Crystal record: Pb4HgS2Te3 (R3m)

The starting structure is that of PbTe (Fm-3m), with 2/5 of the Te replaced by S and 1/5 of the Pb replaced by Hg in one ordered arrangement.

VASP relaxed the cell in LDA, with PBE PAW potentials (S, Te, Hg, Pb_d), a 450 eV cutoff, Gaussian smearing of 0.02 eV. That geometry also served for r2SCAN+rVV10 (VASP). A copy was also relaxed with the machine-learned potential PET-OMAD-S.

Computing times, on virtual CPUs of a shared server
Method | k-points | One run
LDA (VASP) | 7×7×7 | 3.9 min on 2 CPUs
r2SCAN+rVV10 (VASP) | 7×7×7 | 28 min on 4 CPUs
PET-OMAD-S | n/a | under 1 s on 1 CPU
One run is the wall time to compute the 10-atom cell from scratch, at fixed geometry with those k-points, plus any analysis of its bands, orbitals and charges, which differs between methods.

A machine-learned potential finds that this structure, once disturbed, distorts and gains at least 43 meV per atom. Spin-orbit coupling is left out of the properties listed below, though the crystal holds Hg, Pb and Te. The formation energy's elemental references include the S8 molecule.

The crystal is trigonal (R3m). Its primitive cell in POSCAR format:
Pb4HgS2Te3
1.0
2.1643 3.7486 0
-2.1643 3.7486 0
0 -2.4991 17.3662
S Te Hg Pb
2 3 1 4
Direct
0.996 0.996 0.9881
0.2042 0.2042 0.6126
0.5954 0.5954 0.7861
0.8044 0.8044 0.4133
0.3967 0.3967 0.1902
0.8988 0.8988 0.6963
0.3003 0.3003 0.9009
0.5093 0.5093 0.528
0.1014 0.1014 0.3043
0.6934 0.6934 0.0804

At 0 K, PET-OMAD-S finds it unstable against strain.

Property | LDA | PET-OMAD-S | r2SCAN+rVV10
Band gap (eV) | 0.32 | n/a | 0.46
Formation energy (eV/atom) | −0.352 | −0.334 | n/a
Volume per atom (Å³) | 28.18 | 28.92 | n/a
Harmonic-mean electron mass (m_e) | n/a | n/a | 0.211

In LDA the gap is indirect; the valence edge is mainly Te p and Pb s; the conduction edge is mainly Pb p and Hg s. Local-orbital PBE in the program CP2K disagrees on the volume per atom, giving 31.17 Å³.